Relaxed structures: NiAlGe

In NiAlGe, every Ge atom was replaced by Sn or Pb. Each began in the structure of NiAlGe, and the atoms and the lattice relaxed within its symmetry.

NiAlGe (F-43m), relaxed in r2SCAN (VASP):
{"group": "F-43m", "cell": {"a": 5.587}, "sites": [["Al", "4c", 0.25, 0.25, 0.25], ["Ge", "4d", 0.25, 0.25, 0.75], ["Ni", "4a", 0, 0, 0]]}

NiAlGe (F-43m), relaxed in PBEsol (VASP):
{"group": "F-43m", "cell": {"a": 5.585}, "sites": [["Al", "4c", 0.25, 0.25, 0.25], ["Ge", "4d", 0.25, 0.25, 0.75], ["Ni", "4a", 0, 0, 0]]}

NiAlGe (F-43m), relaxed in LDA (GPAW):
{"group": "F-43m", "cell": {"a": 5.534}, "sites": [["Al", "4c", 0.25, 0.25, 0.25], ["Ge", "4d", 0.25, 0.25, 0.75], ["Ni", "4a", 0, 0, 0]]}

NiAlGe (F-43m), relaxed in mBEEF (VASP):
{"group": "F-43m", "cell": {"a": 5.563}, "sites": [["Al", "4c", 0.25, 0.25, 0.25], ["Ge", "4d", 0.25, 0.25, 0.75], ["Ni", "4a", 0, 0, 0]]}

NiAlGe (F-43m), relaxed in HSEsol (VASP):
{"group": "F-43m", "cell": {"a": 5.544}, "sites": [["Al", "4c", 0.25, 0.25, 0.25], ["Ge", "4d", 0.25, 0.25, 0.75], ["Ni", "4a", 0, 0, 0]]}

NiAlGe (F-43m), relaxed in HSE06 (VASP):
{"group": "F-43m", "cell": {"a": 5.588}, "sites": [["Al", "4c", 0.25, 0.25, 0.25], ["Ge", "4d", 0.25, 0.25, 0.75], ["Ni", "4a", 0, 0, 0]]}

NiAlGe (F-43m), relaxed in WC (SIESTA):
{"group": "F-43m", "cell": {"a": 5.607}, "sites": [["Al", "4c", 0.25, 0.25, 0.25], ["Ge", "4d", 0.25, 0.25, 0.75], ["Ni", "4a", 0, 0, 0]]}

NiAlSn (F-43m), relaxed in PBEsol (VASP):
{"group": "F-43m", "cell": {"a": 5.878}, "sites": [["Al", "4c", 0.25, 0.25, 0.25], ["Ni", "4a", 0, 0, 0], ["Sn", "4d", 0.25, 0.25, 0.75]]}

NiAlSn (F-43m), relaxed in LDA (GPAW):
{"group": "F-43m", "cell": {"a": 5.815}, "sites": [["Al", "4c", 0.25, 0.25, 0.25], ["Ni", "4a", 0, 0, 0], ["Sn", "4d", 0.25, 0.25, 0.75]]}

NiAlSn (F-43m), relaxed in mBEEF (VASP):
{"group": "F-43m", "cell": {"a": 5.866}, "sites": [["Al", "4c", 0.25, 0.25, 0.25], ["Ni", "4a", 0, 0, 0], ["Sn", "4d", 0.25, 0.25, 0.75]]}

NiAlSn (F-43m), relaxed in HSE06 (VASP):
{"group": "F-43m", "cell": {"a": 5.884}, "sites": [["Al", "4c", 0.25, 0.25, 0.25], ["Ni", "4a", 0, 0, 0], ["Sn", "4d", 0.25, 0.25, 0.75]]}

NiAlPb (F-43m), relaxed in PBEsol (VASP):
{"group": "F-43m", "cell": {"a": 6.026}, "sites": [["Al", "4c", 0.25, 0.25, 0.25], ["Ni", "4a", 0, 0, 0], ["Pb", "4d", 0.25, 0.25, 0.75]]}

NiAlPb (F-43m), relaxed in LDA (GPAW):
{"group": "F-43m", "cell": {"a": 5.952}, "sites": [["Al", "4c", 0.25, 0.25, 0.25], ["Ni", "4a", 0, 0, 0], ["Pb", "4d", 0.25, 0.25, 0.75]]}

NiAlPb (F-43m), relaxed in mBEEF (VASP):
{"group": "F-43m", "cell": {"a": 6.005}, "sites": [["Al", "4c", 0.25, 0.25, 0.25], ["Ni", "4a", 0, 0, 0], ["Pb", "4d", 0.25, 0.25, 0.75]]}

NiAlPb (F-43m), relaxed in HSEsol (VASP):
{"group": "F-43m", "cell": {"a": 5.97}, "sites": [["Al", "4c", 0.25, 0.25, 0.25], ["Ni", "4a", 0, 0, 0], ["Pb", "4d", 0.25, 0.25, 0.75]]}

NiAlPb (F-43m), relaxed in HSE06 (VASP):
{"group": "F-43m", "cell": {"a": 6.026}, "sites": [["Al", "4c", 0.25, 0.25, 0.25], ["Ni", "4a", 0, 0, 0], ["Pb", "4d", 0.25, 0.25, 0.75]]}

NiAlPb (F-43m), relaxed in WC (SIESTA):
{"group": "F-43m", "cell": {"a": 6.057}, "sites": [["Al", "4c", 0.25, 0.25, 0.25], ["Ni", "4a", 0, 0, 0], ["Pb", "4d", 0.25, 0.25, 0.75]]}

NiAlSn (F-43m), held on the lattice of NiAlGe, spin-polarized, relaxed in r2SCAN (VASP):
{"group": "F-43m", "cell": {"a": 5.587}, "sites": [["Al", "4c", 0.25, 0.25, 0.25], ["Ni", "4a", 0, 0, 0], ["Sn", "4d", 0.25, 0.25, 0.75]]}

NiAlSn (F-43m), held on the lattice of NiAlGe, spin-polarized, relaxed in PBEsol (VASP):
{"group": "F-43m", "cell": {"a": 5.584}, "sites": [["Al", "4c", 0.25, 0.25, 0.25], ["Ni", "4a", 0, 0, 0], ["Sn", "4d", 0.25, 0.25, 0.75]]}

NiAlSn (F-43m), held on the lattice of NiAlGe, spin-polarized, relaxed in LDA (GPAW):
{"group": "F-43m", "cell": {"a": 5.535}, "sites": [["Al", "4c", 0.25, 0.25, 0.25], ["Ni", "4a", 0, 0, 0], ["Sn", "4d", 0.25, 0.25, 0.75]]}

NiAlSn (F-43m), held on the lattice of NiAlGe, spin-polarized, relaxed in mBEEF (VASP):
{"group": "F-43m", "cell": {"a": 5.563}, "sites": [["Al", "4c", 0.25, 0.25, 0.25], ["Ni", "4a", 0, 0, 0], ["Sn", "4d", 0.25, 0.25, 0.75]]}

NiAlSn (F-43m), held on the lattice of NiAlGe, spin-polarized, relaxed in HSE06 (VASP):
{"group": "F-43m", "cell": {"a": 5.588}, "sites": [["Al", "4c", 0.25, 0.25, 0.25], ["Ni", "4a", 0, 0, 0], ["Sn", "4d", 0.25, 0.25, 0.75]]}
